Relaxed structures: Si3C

In Si3C at 1.5 GPa, every C atom was replaced by Ge or Sn. Each began in the structure of Si3C, and the atoms and the lattice relaxed at 1.5 GPa within its symmetry.

Si3Ge (P3m1), at 1.5 GPa, relaxed in PBEsol (GPAW):
{"group": "P3m1", "cell": {"a": 3.849, "c": 19.085}, "sites": [["Ge", "1b", "1/3", "2/3", 0.1451], ["Ge", "1b", "1/3", "2/3", 0.3553], ["Ge", "1b", "1/3", "2/3", 0.8118], ["Si", "1b", "1/3", "2/3", 0.0191], ["Si", "1b", "1/3", "2/3", 0.4813], ["Si", "1b", "1/3", "2/3", 0.6858], ["Si", "1c", "2/3", "1/3", 0.1887], ["Si", "1c", "2/3", "1/3", 0.3117], ["Si", "1c", "2/3", "1/3", 0.5217], ["Si", "1c", "2/3", "1/3", 0.6454], ["Si", "1c", "2/3", "1/3", 0.8554], ["Si", "1c", "2/3", "1/3", 0.9788]]}

Si3Sn (P3m1), at 1.5 GPa, relaxed in PBEsol (GPAW):
{"group": "P3m1", "cell": {"a": 3.987, "c": 19.88}, "sites": [["Si", "1b", "1/3", "2/3", 0.0125], ["Si", "1b", "1/3", "2/3", 0.4903], ["Si", "1b", "1/3", "2/3", 0.6788], ["Si", "1c", "2/3", "1/3", 0.193], ["Si", "1c", "2/3", "1/3", 0.3097], ["Si", "1c", "2/3", "1/3", 0.525], ["Si", "1c", "2/3", "1/3", 0.644], ["Si", "1c", "2/3", "1/3", 0.8588], ["Si", "1c", "2/3", "1/3", 0.9768], ["Sn", "1b", "1/3", "2/3", 0.1421], ["Sn", "1b", "1/3", "2/3", 0.3606], ["Sn", "1b", "1/3", "2/3", 0.8085]]}
